Relaxed structures: HfZrTi2N4

In HfZrTi2N4, every Ti atom was replaced by V or Mo. Each began in the structure of HfZrTi2N4, and the atoms and the lattice relaxed within its symmetry.

HfZrTi2N4 (P4/mmm), relaxed in PBEsol (our DFT code):
{"group": "P4/mmm", "cell": {"a": 3.109, "c": 8.76}, "sites": [["Hf", "1a", 0, 0, 0], ["N", "1c", 0.5, 0.5, 0], ["N", "1d", 0.5, 0.5, 0.5], ["N", "2g", 0, 0, 0.248], ["Ti", "2h", 0.5, 0.5, 0.2514], ["Zr", "1b", 0, 0, 0.5]]}

HfZrTi2N4 (P4/mmm), relaxed in TPSS (VASP):
{"group": "P4/mmm", "cell": {"a": 3.134, "c": 8.834}, "sites": [["Hf", "1a", 0, 0, 0], ["N", "1c", 0.5, 0.5, 0], ["N", "1d", 0.5, 0.5, 0.5], ["N", "2g", 0, 0, 0.2475], ["Ti", "2h", 0.5, 0.5, 0.2513], ["Zr", "1b", 0, 0, 0.5]]}

HfZrMo2N4 (P4/mmm), unstable to distortion according to a learned potential, relaxed in TPSS (VASP):
{"group": "P4/mmm", "cell": {"a": 3.143, "c": 8.928}, "sites": [["Hf", "1a", 0, 0, 0], ["Mo", "2h", 0.5, 0.5, 0.2523], ["N", "1c", 0.5, 0.5, 0], ["N", "1d", 0.5, 0.5, 0.5], ["N", "2g", 0, 0, 0.2471], ["Zr", "1b", 0, 0, 0.5]]}

HfZrMo2N4 (P4/mmm), held on the lattice of HfZrTi2N4, relaxed in PBEsol (our DFT code):
{"group": "P4/mmm", "cell": {"a": 3.109, "c": 8.76}, "sites": [["Hf", "1a", 0, 0, 0], ["Mo", "2h", 0.5, 0.5, 0.2524], ["N", "1c", 0.5, 0.5, 0], ["N", "1d", 0.5, 0.5, 0.5], ["N", "2g", 0, 0, 0.2478], ["Zr", "1b", 0, 0, 0.5]]}
